Relaxed structures: TiGe2

Films of TiGe2 with (100) faces were cut to different thicknesses. Each has the bulk's composition, and bare surfaces. The in-plane lattice was held at the bulk's, and all atoms relaxed.

The (100) surface of TiGe2 (Fddd), 7.6 Å film, relaxed in PBE (Quantum ESPRESSO):
18
Lattice="6.1829 0.0012 0 -0.1204 6.1818 0 0 0 19.339" pbc="T T F"
Ge 1.848 1.805 6.582
Ge 4.214 4.378 6.582
Ti 0 0 6.703
Ge 4.21 1.52 7.062
Ge 1.853 4.663 7.062
Ti -0.06 3.091 7.862
Ti 3.031 3.091 8.912
Ge 1.091 1.03 9.08
Ge 4.971 5.153 9.08
Ge 5.031 2.062 10.259
Ge 1.031 4.121 10.259
Ti 3.091 0.001 10.427
Ti 0 0 11.477
Ge 1.913 1.572 12.277
Ge 4.149 4.611 12.277
Ti -0.06 3.091 12.636
Ge 4.274 1.287 12.757
Ge 1.788 4.896 12.757
